Relaxed structures: In2AlGaP4

Films of In2AlGaP4 with (010) faces were cut to different thicknesses. Each has the bulk's composition, and bare surfaces. Indices refer to the conventional cell of the ordered crystal (Cm). The in-plane lattice was held at the bulk's, and all atoms relaxed.

The (010) surface of In2AlGaP4 (Cm), 4.0 Å film, relaxed in PBE:
16
Lattice="7.029 0 0 -2.3068 13.2141 0 0 0 15.022" pbc="T T F"
P 3.821 7.413 6.202
P 1.271 10.781 6.15
P 1.239 1.084 6.379
P 6.154 4.338 6.439
In 3.4 9.759 7.07
Al 5.722 6.512 7.23
In 0.992 13.063 7.22
Ga 0.985 3.209 7.345
Ga -0.168 9.816 7.677
In 2.145 6.456 7.802
Al 4.568 13.119 7.792
In 4.553 3.152 7.952
P 0.086 7.691 8.642
P 5.001 10.945 8.583
P 4.974 0.806 8.82
P 2.425 4.174 8.872

The (010) surface of In2AlGaP4 (Cm), 6.1 Å film, relaxed in r2SCAN:
24
Lattice="6.9751 0.001 0 -2.2872 13.1077 0 0 0 17.044" pbc="T T F"
P 5.951 4.219 6.288
P 3.676 7.274 6.25
P 1.075 10.513 6.35
P 0.988 0.916 6.39
In 3.421 9.708 6.8
In 0.948 12.979 6.809
Ga 0.938 3.173 6.915
Al 5.742 6.452 6.906
Al 0.158 0.165 8.522
P 4.859 0.858 8.522
In 4.867 3.415 8.522
P 2.393 4.106 8.522
In 2.552 6.657 8.522
P 0.111 7.537 8.522
Ga 0.187 9.956 8.522
P 4.94 10.865 8.522
Ga 0.938 3.173 10.129
Al 5.742 6.452 10.138
In 3.421 9.708 10.244
In 0.948 12.979 10.235
P 0.988 0.916 10.654
P 1.075 10.513 10.694
P 5.951 4.219 10.756
P 3.676 7.274 10.794

The (010) surface of In2AlGaP4 (Cm), 6.1 Å film, relaxed in PBE:
24
Lattice="7.029 0 0 -2.3068 13.2141 0 0 0 17.044" pbc="T T F"
P 3.708 7.327 6.223
P 5.984 4.256 6.259
P 1.081 10.593 6.321
P 0.985 0.918 6.366
In 3.45 9.785 6.786
In 0.95 13.081 6.797
Ga 0.939 3.2 6.902
Al 5.783 6.5 6.91
Al 0.167 0.175 8.522
P 4.902 0.866 8.522
In 4.91 3.447 8.522
P 2.413 4.143 8.522
In 2.585 6.714 8.522
P 0.118 7.597 8.522
Ga 0.196 10.044 8.522
P 4.978 10.961 8.522
Ga 0.939 3.2 10.142
Al 5.783 6.5 10.134
In 0.95 13.081 10.247
In 3.45 9.785 10.258
P 0.985 0.918 10.678
P 1.081 10.593 10.723
P 5.984 4.256 10.785
P 3.708 7.327 10.821

The (010) surface of In2AlGaP4 (Cm), 8.1 Å film, relaxed in r2SCAN:
32
Lattice="6.9751 0.001 0 -2.2872 13.1077 0 0 0 19.066" pbc="T T F"
P 3.65 7.263 6.222
P 5.974 4.22 6.3
P 1.057 10.507 6.338
P 1.021 0.927 6.394
In 3.36 9.666 6.9
In 0.93 12.942 6.946
Ga 0.918 3.148 7.049
Al 5.665 6.418 7.011
Al 0.128 0.117 8.427
In 4.803 3.375 8.41
In 2.423 6.605 8.368
Ga 0.096 9.889 8.409
P 4.888 10.837 8.527
P 4.853 0.834 8.571
P 2.348 4.069 8.631
P 0.02 7.5 8.6
P 1.204 10.623 10.435
P 1.163 0.946 10.466
P 6.032 4.283 10.538
P 3.709 7.388 10.495
Al -1.015 6.671 10.639
In 3.566 0.051 10.698
Ga 1.24 3.335 10.657
In 3.66 9.929 10.656
Ga -0.225 9.702 12.017
In 2.074 6.389 12.12
Al 4.522 12.971 12.055
In 4.504 3.113 12.166
P 2.201 3.953 12.728
P -0.123 7.481 12.672
P 4.794 0.709 12.844
P 4.83 10.774 12.766

The (010) surface of In2AlGaP4 (Cm), 8.1 Å film, relaxed in PBE:
32
Lattice="7.029 0 0 -2.3068 13.2141 0 0 0 19.066" pbc="T T F"
P 3.681 7.315 6.193
P 6.009 4.258 6.264
P 1.063 10.589 6.297
P 1.02 0.928 6.358
In 3.387 9.743 6.878
In 0.934 13.046 6.923
Ga 0.92 3.174 7.028
Al 5.704 6.464 7.013
Al 0.134 0.122 8.415
In 4.842 3.404 8.4
In 2.446 6.658 8.362
Ga 0.097 9.972 8.394
P 4.923 10.93 8.52
P 4.896 0.84 8.56
P 2.368 4.102 8.626
P 0.021 7.559 8.601
P 1.214 10.71 10.44
P 1.174 0.952 10.465
P 6.077 4.323 10.546
P 3.743 7.447 10.506
In 3.6 0.051 10.704
Ga 1.251 3.365 10.672
Al -1.019 6.729 10.651
In 3.689 10.011 10.666
Ga -0.234 9.781 12.038
In 2.088 6.439 12.143
Al 4.551 13.071 12.053
In 4.54 3.136 12.188
P -0.133 7.535 12.708
P 2.216 3.982 12.768
P 4.855 10.865 12.802
P 4.834 0.708 12.873

The (010) surface of In2AlGaP4 (Cm), 10.1 Å film, relaxed in r2SCAN:
40
Lattice="6.9751 0.001 0 -2.2872 13.1077 0 0 0 21.088" pbc="T T F"
P 3.631 7.239 6.247
P 5.94 4.208 6.296
P 0.969 0.902 6.429
P 1.031 10.467 6.395
In 3.352 9.644 6.891
In 0.885 12.914 6.907
Ga 0.882 3.137 7.025
Al 5.66 6.408 7
In 4.787 3.368 8.434
In 2.437 6.599 8.433
Al 0.101 0.111 8.49
P 4.826 0.827 8.499
Ga 0.103 9.884 8.504
P 4.893 10.834 8.5
P 2.334 4.06 8.589
P 0.032 7.495 8.576
In 3.507 0.05 10.544
P 1.084 0.916 10.544
Ga 1.198 3.308 10.544
P 5.987 4.251 10.544
Al -1.014 6.635 10.544
P 3.7 7.366 10.544
In 3.643 9.924 10.544
P 1.16 10.592 10.544
P 2.334 4.06 12.499
P 0.032 7.495 12.511
Al 0.101 0.111 12.598
P 4.826 0.827 12.589
Ga 0.103 9.884 12.584
P 4.893 10.834 12.588
In 4.787 3.368 12.654
In 2.437 6.599 12.655
Ga 0.882 3.137 14.063
Al 5.66 6.408 14.088
In 3.352 9.644 14.197
In 0.885 12.914 14.181
P 0.969 0.902 14.659
P 1.031 10.467 14.693
P 5.94 4.208 14.792
P 3.631 7.239 14.841

The (010) surface of In2AlGaP4 (Cm), 10.1 Å film, relaxed in PBE:
40
Lattice="7.029 0 0 -2.3068 13.2141 0 0 0 21.088" pbc="T T F"
P 5.973 4.245 6.249
P 3.663 7.292 6.205
P 1.036 10.548 6.349
P 0.964 0.901 6.391
In 3.379 9.721 6.86
In 0.887 13.016 6.88
Ga 0.881 3.162 6.995
Al 5.699 6.455 6.99
In 4.825 3.398 8.413
In 2.462 6.653 8.414
Al 0.105 0.115 8.475
P 4.867 0.835 8.481
Ga 0.106 9.966 8.484
P 4.93 10.927 8.482
P 2.352 4.095 8.571
P 0.035 7.553 8.566
In 3.537 0.05 10.544
P 1.091 0.921 10.544
Ga 1.204 3.336 10.544
P 6.028 4.29 10.544
Al -1.021 6.69 10.544
P 3.735 7.425 10.544
In 3.675 10.004 10.544
P 1.173 10.679 10.544
P 2.352 4.095 12.517
P 0.035 7.553 12.522
Al 0.105 0.115 12.613
P 4.867 0.835 12.607
Ga 0.106 9.966 12.604
P 4.93 10.927 12.606
In 4.825 3.398 12.675
In 2.462 6.653 12.674
Ga 0.881 3.162 14.093
Al 5.699 6.455 14.098
In 3.379 9.721 14.228
In 0.887 13.016 14.208
P 0.964 0.901 14.697
P 1.036 10.548 14.739
P 5.973 4.245 14.838
P 3.663 7.292 14.883

The (010) surface of In2AlGaP4 (Cm), 10.1 Å film, relaxed in r2SCAN+D4:
40
Lattice="6.952 0.001 0 -2.2796 13.0635 0 0 0 21.088" pbc="T T F"
P 3.615 7.213 6.25
P 5.918 4.192 6.298
P 0.963 0.897 6.432
P 1.024 10.428 6.399
In 3.342 9.613 6.897
In 0.884 12.87 6.912
Ga 0.881 3.127 7.031
Al 5.641 6.387 7.004
In 4.773 3.358 8.438
In 2.429 6.579 8.437
Al 0.103 0.112 8.494
P 4.81 0.824 8.505
Ga 0.103 9.851 8.51
P 4.877 10.798 8.506
P 2.327 4.047 8.594
P 0.031 7.47 8.582
In 3.496 0.051 10.544
P 1.08 0.914 10.544
Ga 1.196 3.297 10.544
P 5.968 4.236 10.544
Al -1.01 6.612 10.544
P 3.688 7.341 10.544
In 3.631 9.891 10.544
P 1.157 10.557 10.544
P 2.327 4.047 12.494
P 0.031 7.47 12.506
Al 0.103 0.112 12.594
P 4.81 0.824 12.583
Ga 0.103 9.851 12.578
P 4.877 10.798 12.582
In 4.773 3.358 12.65
In 2.429 6.579 12.651
Ga 0.881 3.127 14.057
Al 5.641 6.387 14.084
In 3.342 9.613 14.191
In 0.884 12.87 14.176
P 0.963 0.897 14.656
P 1.024 10.428 14.689
P 5.918 4.192 14.789
P 3.615 7.213 14.838
